Crystal record: Zr3Nb3N4 (R32)

This crystal was built from Zr3Mo3N4 (R32; itself made from Zr3N2 by substitution) by replacing Mo by Nb.

Method
We optimised the atoms and lattice with plane-wave r2SCAN, keeping the symmetry. For comparison we relaxed it with PBEsol.

Computing times, on virtual CPUs of a shared AMD EPYC server
Method | k-points | One run
r2SCAN | 7×7×7 | 63 s on 1 CPU
PBEsol | 7×7×7 | 38 s on 1 CPU
r2SCAN+SOC | 7×7×7 | 3.5 min on 4 CPUs
HSE06 | 7×7×7 | 68 s on 6 CPUs
PBEsol+DMFT (w2dynamics) | 8×8×8 | not given
One run is the wall time to compute the 10-atom cell from scratch, at fixed geometry with those k-points, plus any analysis of its bands, orbitals and charges, which differs between methods. DMFT's k-points and times are for primitive cells, which can have fewer atoms, and one run covers its bands and all the iterations of its loop.

The resistivity is only the part that phonons cause in a perfect, ordered crystal, by the Boltzmann equation with harmonic phonons and no thermal expansion. In tests, half of 74 compounds measured 1.1 to 2 times r2SCAN's value, or 1.2 to 2.1 times PBEsol's, in part from their defects. A quarter measured more, carbides often several times as much, and a few about a third less than was computed. With a mean free path under about 3 nm a real metal's resistivity begins to saturate. That is left out, and may be why PBEsol puts titanium's and vanadium's about 25% high. Vanadium's is 60% high in r2SCAN, which makes its coupling too strong. The mean over directions is the inverse of the mean conductivity, and is near a polycrystal's value.

Structure
The crystal is trigonal (R32). Its primitive cell in extended XYZ format, in Å:
10
Lattice="2.7323 1.5775 5.1649 -2.7323 1.5775 5.1649 0 -3.155 5.1649" pbc="T T T"
N 0 0 9.075
N 0 0 6.419
N 0 0 1.444
N 0 0 14.05
Zr 0.947 1.578 5.165
Zr 0.893 -1.609 5.165
Zr -1.84 0.031 5.165
Nb -0.888 1.538 7.747
Nb -0.888 -1.538 7.747
Nb 1.776 0 7.747

Stability
At 0 K, r2SCAN finds no imaginary vibration in a supercell of 80 atoms.

Properties
Formation energy (eV/atom): r2SCAN gives −1.378, PBEsol gives −1.392
Volume per atom (Å³): r2SCAN gives 13.36, PBEsol gives 13.06
Resistivity from phonons at 300 K (mean over directions), in μΩ cm: PBEsol gives 105
Bulk modulus (GPa): PBEsol gives 251

It has no band gap in r2SCAN, and the states at the Fermi level are mainly Zr d and Nb d. It has none in HSE06 either. Dynamical mean-field theory (PBEsol+DMFT in w2dynamics; U = 3.1 eV and J = 0.48 eV on Nb d; a static U of 6 eV on N p) describes the paramagnet at 600 K. Such results depend on U and J, and some true Mott insulators stay metals. The paramagnet is a Fermi liquid. It has a mass enhancement of 1.0 and no large unscreened d moment.